Relaxed structures: LaGaO3

Films of LaGaO3 with (001) faces were cut to different thicknesses. Each has the bulk's composition, and bare surfaces. The in-plane lattice was held at the bulk's, and all atoms relaxed.

The (001) surface of LaGaO3 (Pnma), 5.5 Å film, relaxed in PBEsol (VASP):
20
Lattice="5.5006 0 0 0 7.7712 0 0 0 18.1701" pbc="T T F"
O 1.691 0.057 6.788
O 1.691 3.829 6.788
La 2.82 5.828 7.173
O 5.294 5.828 7.21
La 2.666 1.943 7.756
Ga 0.159 4.024 7.88
Ga 0.159 7.632 7.88
O 5.348 1.943 7.994
O 3.837 4.099 8.601
O 3.837 7.558 8.601
O 1.086 4.099 9.569
O 1.086 7.558 9.569
O 2.598 1.943 10.177
Ga 2.91 4.024 10.29
Ga 2.91 7.632 10.29
La 5.416 1.943 10.415
La 0.07 5.828 10.997
O 2.544 5.828 10.96
O 4.442 0.057 11.382
O 4.442 3.829 11.382

The (001) surface of LaGaO3 (Pnma), 8.3 Å film, relaxed in PBEsol (VASP):
30
Lattice="5.5006 0 0 0 7.7712 0 0 0 20.9206" pbc="T T F"
O 1.74 3.995 6.75
O 1.74 7.661 6.75
La 2.637 1.943 7.46
O 5.079 5.828 7.547
O 0.227 1.943 7.717
Ga 0.155 3.992 7.764
La 2.725 5.828 7.838
Ga 0.155 7.665 7.764
O 3.949 0.245 8.725
O 3.949 3.641 8.725
O 1.16 4.193 9.415
O 1.16 7.464 9.415
La 5.426 1.943 10.145
O 2.373 1.943 10.4
Ga 2.75 0 10.46
Ga 2.75 3.886 10.46
O 3.127 5.828 10.521
La 0.074 5.828 10.776
O 4.341 0.307 11.506
O 4.341 3.578 11.506
O 1.552 4.13 12.196
O 1.552 7.526 12.196
La 2.775 1.943 13.083
Ga 5.345 0.106 13.157
Ga 5.345 3.78 13.157
O 5.273 5.828 13.203
O 0.422 1.943 13.374
La 2.863 5.828 13.461
O 3.76 0.11 14.171
O 3.76 3.776 14.171

The (001) surface of LaGaO3 (Pnma), 11.0 Å film, relaxed in PBEsol (VASP):
40
Lattice="5.5006 0 0 0 7.7712 0 0 0 23.6712" pbc="T T F"
O 1.787 0.037 6.774
O 1.787 3.849 6.774
O 5.192 5.828 7.363
La 2.801 1.943 7.625
La 2.721 5.828 7.686
O 5.356 1.943 7.812
Ga 0.176 3.96 7.754
Ga 0.176 7.697 7.754
O 3.983 4.011 8.855
O 3.983 7.646 8.855
O 1.145 4.196 9.391
O 1.145 7.461 9.391
O 2.546 1.943 10.013
La 0.04 1.943 10.376
Ga 2.728 0.036 10.462
Ga 2.728 3.849 10.462
La 5.294 5.828 10.465
O 2.854 5.828 10.799
O 4.283 0.315 11.619
O 4.283 3.571 11.619
O 1.533 0.315 12.053
O 1.533 3.571 12.053
O 0.104 5.828 12.872
Ga 5.478 0.036 13.209
Ga 5.478 3.849 13.209
La 2.543 5.828 13.206
La 2.79 1.943 13.295
O 5.296 1.943 13.658
O 3.895 4.196 14.28
O 3.895 7.461 14.28
O 1.233 4.011 14.816
O 1.233 7.646 14.816
O 2.605 1.943 15.859
Ga 2.926 3.96 15.917
Ga 2.926 7.697 15.917
La 0.051 1.943 16.046
La 5.471 5.828 15.985
O 2.442 5.828 16.308
O 4.537 0.037 16.897
O 4.537 3.849 16.897
